Tetragonal ZnSiN2 from first principles

The starting structure is a calculated one from the Alexandria database (agm002163280).

How was it computed?
Structure relaxed by r2SCAN in our DFT code. Also run on that structure: LDA+U (VASP; U = 7.5 eV on Zn d). Relaxed separately: the hybrid HSE06 (our DFT code) and PBEsol (our DFT code).

Computing times, on virtual CPUs of a shared AMD EPYC server
Method | k-points | One run
r2SCAN (our DFT code) | 8×8×8 | 37 s on 1 CPU
PBEsol (our DFT code) | 8×8×8 | 24 s on 1 CPU
LDA+U (VASP) | 8×8×8 | not given
r2SCAN+D3(BJ) (our DFT code) | 8×8×8 | 72 s on 1 CPU
HISS (our DFT code) | 4×4×4 | 40 s on 1 CPU
HSE06 (our DFT code) | 4×4×4 | 40 s on 1 CPU
One run is the wall time to compute the 8-atom cell from scratch, at fixed geometry with those k-points, plus any analysis of its bands, orbitals and charges, which differs between methods. Semilocal runs correct the energies, forces and stresses of HISS (our DFT code) and HSE06 (our DFT code) for a coarse k-mesh, and a single run's time leaves them out.

The HSE06 k-mesh is coarse, which can put its gap about 0.05 eV off.

Where are the atoms?
The crystal is tetragonal (I-42d). Its primitive cell in extended XYZ format, in Å:
8
Lattice="1.4316 -5.0026 0 5.2034 0.0183 0 -3.3175 2.4922 3.1399" pbc="T T T"
N 2.594 -1.728 1.394
N 1.666 0.491 2.963
N -0.935 0.482 1.746
N 3.31 -4.229 0.176
Si 2.602 0.009 1.57
Si 3.317 -2.492 0
Zn 0.716 -2.501 1.57
Zn 0 0 0

Zn has 4 N at 2.04 Å; Si has 4 N at 1.75 Å.

What does the calculation predict?
Property | r2SCAN | HSE06 | PBEsol | LDA+U
Band gap (eV) | 3.76 | 4.58 | 3.25 | 3.33
Formation energy (eV/atom) | −0.958 | −0.867 | −0.896 | n/a
Volume per atom (Å³) | 10.23 | 10.25 | 10.21 | n/a
Mean static permittivity | 9.2 | n/a | 9.6 | n/a
Bulk modulus (GPa) | n/a | 216 | 211 | n/a
Harmonic-mean electron mass (m_e) | 0.328 | 0.362 | 0.346 | 0.379
Harmonic-mean hole mass (m_e) | 1.18 | 1.11 | 1.18 | 1.21

In r2SCAN the gap is indirect; the valence edge is mainly N p.

What has been measured?
A sample of this composition has been made, with a cell that fits Pna21 (Häusler et al., 2017).

What is known of its stability?
At 0 K, r2SCAN finds no imaginary vibration at the zone centre.